Relaxed structures: In3Al3P5Sb

One point defect at a time was put into In3Al3P5Sb: Al vacancy (next to 3 P and 1 Sb); P vacancy (site 4 of 5); Sb-on-In antisite (site 1 of 3). The perfect cell has 36 atoms. Its lattice was held, and the atoms relaxed.

In3Al3P5Sb (Cm), relaxed in r2SCAN:
{"group": "Cm", "cell": {"a": 15.194, "b": 4.089, "c": 9.782, "beta": 105.52}, "sites": [["Al", "2a", 0.1105, 0.5, 0.6985], ["Al", "2a", 0.2191, 0, 0.4418], ["Al", "2a", 0.2892, 0, 0.0663], ["In", "2a", 0.0549, 0.5, 0.1214], ["In", "2a", 0.3881, 0.5, 0.7781], ["In", "2a", 0.4394, 0.5, 0.3939], ["P", "2a", 0.0211, 0, 0.6569], ["P", "2a", 0.0719, 0, 0.2797], ["P", "2a", 0.232, 0.5, 0.5816], ["P", "2a", 0.3372, 0, 0.3188], ["P", "2a", 0.4008, 0, 0.9384], ["Sb", "2a", 0.1857, 0.5, 0.9746]]}

In3Al3P5Sb (Cm), relaxed in PBEsol:
{"group": "Cm", "cell": {"a": 15.126, "b": 4.077, "c": 9.745, "beta": 105.56}, "sites": [["Al", "2a", 0.1103, 0.5, 0.6976], ["Al", "2a", 0.219, 0, 0.4421], ["Al", "2a", 0.2894, 0, 0.0667], ["In", "2a", 0.055, 0.5, 0.1215], ["In", "2a", 0.3882, 0.5, 0.7783], ["In", "2a", 0.4392, 0.5, 0.3942], ["P", "2a", 0.0209, 0, 0.6571], ["P", "2a", 0.0714, 0, 0.2794], ["P", "2a", 0.2325, 0.5, 0.5817], ["P", "2a", 0.3374, 0, 0.3194], ["P", "2a", 0.4011, 0, 0.9378], ["Sb", "2a", 0.1857, 0.5, 0.9741]]}

A neutral Al vacancy (next to 3 P and 1 Sb) in In3Al3P5Sb (Cm), 36-atom cell, relaxed in r2SCAN:
35
Lattice="7.5971 -6.1332 0.0058 7.5971 6.1332 0.0058 -2.6252 0 9.4228" pbc="T T T"
Al 4.254 0 0.645
Al 11.687 -1.468 0.777
Al 11.687 1.468 0.777
In 8.56 0 1.051
In 8.082 -4.105 1.163
In 8.082 4.105 1.163
P 8.017 -2.008 2.625
P 8.017 2.008 2.625
P 0.363 0 2.686
P 4.273 0 3.028
P 4.309 -4.133 3.115
P 4.309 4.133 3.115
In 5.683 -2.024 3.666
In 5.683 2.024 3.666
In 13.293 0 3.893
Al 9.769 -2.067 4.222
Al 2.167 0 4.216
Al 9.769 2.067 4.222
P 1.989 -2.04 5.547
P 9.634 0 5.519
P 1.989 2.04 5.547
P 6.124 -2.097 6.204
P 6.124 2.097 6.204
P -1.324 0 6.358
Al 7.48 -4.062 6.731
Al 7.48 4.062 6.731
Sb 7.467 0 7.036
In 3.779 -2.069 7.445
In 11.505 0 7.397
In 3.779 2.069 7.445
P 3.494 -4.162 8.934
P 3.751 0 8.949
P 3.494 4.162 8.934
Sb 0.334 -2.29 9.331
Sb 0.334 2.29 9.331

A neutral Al vacancy (next to 3 P and 1 Sb) in In3Al3P5Sb (Cm), 36-atom cell, relaxed in PBEsol:
35
Lattice="7.5629 -6.1151 0.0026 7.5629 6.1151 0.0026 -2.6173 0 9.3869" pbc="T T T"
Al 4.251 0 0.637
Al 11.596 -1.459 0.765
Al 11.596 1.459 0.765
In 8.56 0 1.031
In 8.033 -4.099 1.147
In 8.033 4.099 1.147
P 7.988 -1.998 2.594
P 7.988 1.998 2.594
P 0.351 0 2.673
P 4.257 0 3.015
P 4.294 -4.119 3.1
P 4.294 4.119 3.1
In 5.665 -2.013 3.65
In 5.665 2.013 3.65
In 13.226 0 3.879
Al 9.725 -2.062 4.205
Al 2.156 0 4.198
Al 9.725 2.062 4.205
P 1.984 -2.031 5.525
P 9.587 0 5.499
P 1.984 2.031 5.525
P 6.095 -2.087 6.182
P 6.095 2.087 6.182
P -1.325 0 6.341
Al 7.442 -4.047 6.698
Al 7.442 4.047 6.698
Sb 7.443 0 7.041
In 3.762 -2.065 7.415
In 11.444 0 7.361
In 3.762 2.065 7.415
P 3.45 -4.151 8.898
P 3.761 0 8.914
P 3.45 4.151 8.898
Sb 0.33 -2.281 9.296
Sb 0.33 2.281 9.296

A neutral P vacancy (site 4 of 5) in In3Al3P5Sb (Cm), 36-atom cell, spin-polarized, relaxed in r2SCAN:
35
Lattice="7.5971 -6.1332 0.0058 7.5971 6.1332 0.0058 -2.6252 0 9.4228" pbc="T T T"
Al 4.25 0.01 0.624
Al 11.847 2.034 0.63
Al 11.997 -2.044 0.84
In 8.223 4.089 1.136
In 8.146 -4.141 1.173
In 8.146 0.052 1.173
P 7.934 -2.044 2.617
P 0.325 -0.036 2.647
P 7.922 2.081 2.653
P 4.306 0.078 3.001
P 11.903 1.967 3.007
In 13.072 -0.34 3.532
In 5.475 2.384 3.526
In 5.592 -2.044 3.697
Al 2.171 -0.018 4.119
Al 9.769 2.062 4.125
Al 9.275 -2.044 4.498
P 2.028 -2.044 5.469
P 9.6 0.044 5.543
P 2.003 2.001 5.538
P -1.423 -0.033 6.066
P 6.174 2.077 6.072
P 6.227 -2.044 6.174
Al 7.439 4.089 6.542
Al 7.414 -4.125 6.61
Al 7.414 0.037 6.61
In 3.881 -2.044 7.335
In 11.526 -0.017 7.36
In 3.929 2.061 7.354
P 3.673 -4.093 8.848
P 3.673 0.005 8.848
P 3.688 4.089 8.873
Sb 0.332 -2.044 9.132
Sb 0.328 2.111 9.247
Sb 7.925 -0.066 9.253

A neutral P vacancy (site 4 of 5) in In3Al3P5Sb (Cm), 36-atom cell, spin-polarized, relaxed in PBEsol:
35
Lattice="7.5629 -6.1151 0.0026 7.5629 6.1151 0.0026 -2.6173 0 9.3869" pbc="T T T"
Al 4.229 0.013 0.611
Al 11.792 2.025 0.614
Al 11.966 -2.038 0.95
In 8.187 4.077 1.123
In 8.12 -4.135 1.162
In 8.12 0.058 1.162
P 7.899 -2.038 2.59
P 0.302 -0.04 2.637
P 7.865 2.078 2.64
P 4.28 0.07 2.982
P 11.843 1.969 2.984
In 12.987 -0.328 3.501
In 5.424 2.367 3.499
In 5.573 -2.038 3.673
Al 2.153 -0.021 4.103
Al 9.716 2.06 4.105
Al 9.24 -2.038 4.478
P 2.025 -2.038 5.45
P 9.568 0.051 5.523
P 2.005 1.987 5.521
P -1.433 -0.033 6.025
P 6.13 2.072 6.028
P 6.203 -2.038 6.138
Al 7.394 4.077 6.49
Al 7.381 -4.114 6.578
Al 7.381 0.037 6.578
In 3.871 -2.038 7.301
In 11.471 -0.024 7.339
In 3.908 2.062 7.336
P 3.662 -4.079 8.806
P 3.662 0.002 8.806
P 3.646 4.077 8.855
Sb 0.323 -2.038 9.076
Sb 7.904 -0.096 9.219
Sb 0.341 2.135 9.216

A neutral Sb-on-In antisite (site 1 of 3) in In3Al3P5Sb (Cm), 36-atom cell, relaxed in r2SCAN:
36
Lattice="7.5971 -6.1332 0.0058 7.5971 6.1332 0.0058 -2.6252 0 9.4228" pbc="T T T"
Al 4.249 0 0.638
Al 11.807 -2.009 0.671
Al 11.807 2.009 0.671
In 8.119 0 1.14
In 8.157 -4.11 1.17
In 8.157 4.11 1.17
P 7.928 -2.062 2.604
P 7.928 2.062 2.604
P 0.371 0 2.668
P 4.275 -4.119 3.037
P 4.294 0 3.02
P 4.275 4.119 3.037
In 5.634 -2.062 3.714
In 5.634 2.062 3.714
In 13.259 0 3.778
Al 9.719 -2.031 4.134
Al 9.719 2.031 4.134
Al 2.181 0 4.193
P 9.334 0 5.308
P 2.026 -2.073 5.474
P 2.026 2.073 5.474
P 6.169 -2.084 6.199
P -1.233 0 6.219
P 6.169 2.084 6.199
Al 7.341 0 6.527
Al 7.506 -4.064 6.602
Al 7.506 4.064 6.602
In 3.852 -2.073 7.338
Sb 11.439 0 7.303
In 3.852 2.073 7.338
P 3.637 0 8.826
P 3.64 -4.092 8.914
P 3.64 4.092 8.914
Sb 7.852 0 9.139
Sb 0.305 -2.054 9.202
Sb 0.305 2.054 9.202

A neutral Sb-on-In antisite (site 1 of 3) in In3Al3P5Sb (Cm), 36-atom cell, relaxed in PBEsol:
36
Lattice="7.5629 -6.1151 0.0026 7.5629 6.1151 0.0026 -2.6173 0 9.3869" pbc="T T T"
Al 4.231 0 0.637
Al 11.753 -2.008 0.666
Al 11.753 2.008 0.666
In 8.089 0 1.134
In 8.119 -4.095 1.163
In 8.119 4.095 1.163
P 7.89 -2.052 2.593
P 7.89 2.052 2.593
P 0.36 0 2.653
P 4.26 -4.103 3.027
P 4.271 0 3.011
P 4.26 4.103 3.027
In 5.606 -2.051 3.698
In 5.606 2.051 3.698
In 13.193 0 3.755
Al 9.681 -2.032 4.118
Al 9.681 2.032 4.118
Al 2.164 0 4.179
P 9.318 0 5.298
P 2.022 -2.063 5.455
P 2.022 2.063 5.455
P 6.136 -2.076 6.171
P -1.252 0 6.194
P 6.136 2.076 6.171
Al 7.304 0 6.491
Al 7.464 -4.052 6.561
Al 7.464 4.052 6.561
In 3.832 -2.063 7.312
Sb 11.368 0 7.267
In 3.832 2.063 7.312
P 3.624 0 8.789
P 3.62 -4.069 8.875
P 3.62 4.069 8.875
Sb 7.818 0 9.093
Sb 0.296 -2.045 9.156
Sb 0.296 2.045 9.156
